Relaxed structures: AgCo4

Biaxial strain was applied to AgCo4 in the (001) plane. Positive strain is tensile. The atoms and the rest of the lattice relaxed, so that the only stress is the imposed one.

AgCo4 (I4/m), -3% biaxial strain in the (001) plane, spin-polarized, relaxed in PBEsol (VASP):
{"group": "I4/m", "cell": {"a": 5.503, "c": 3.757}, "sites": [["Ag", "2a", 0, 0, 0], ["Co", "8h", 0.0822, 0.6951, 0.5]]}

AgCo4 (I4/m), -1.5% biaxial strain in the (001) plane, spin-polarized, relaxed in PBEsol (VASP):
{"group": "I4/m", "cell": {"a": 5.588, "c": 3.687}, "sites": [["Ag", "2a", 0, 0, 0], ["Co", "8h", 0.0844, 0.6932, 0.5]]}

AgCo4 (I4/m), +1.5% biaxial strain in the (001) plane, spin-polarized, relaxed in PBEsol (VASP):
{"group": "I4/m", "cell": {"a": 5.758, "c": 3.54}, "sites": [["Ag", "2a", 0, 0, 0], ["Co", "8h", 0.0888, 0.6894, 0.5]]}

AgCo4 (I4/m), +3% biaxial strain in the (001) plane, spin-polarized, relaxed in PBEsol (VASP):
{"group": "I4/m", "cell": {"a": 5.843, "c": 3.46}, "sites": [["Ag", "2a", 0, 0, 0], ["Co", "8h", 0.0913, 0.6876, 0.5]]}

AgCo4 (I4/m), +3% biaxial strain in the (001) plane, other dimensions held, spin-polarized, relaxed in PBEsol (VASP):
{"group": "I4/m", "cell": {"a": 5.843, "c": 3.613}, "sites": [["Ag", "2a", 0, 0, 0], ["Co", "8h", 0.0871, 0.6883, 0.5]]}
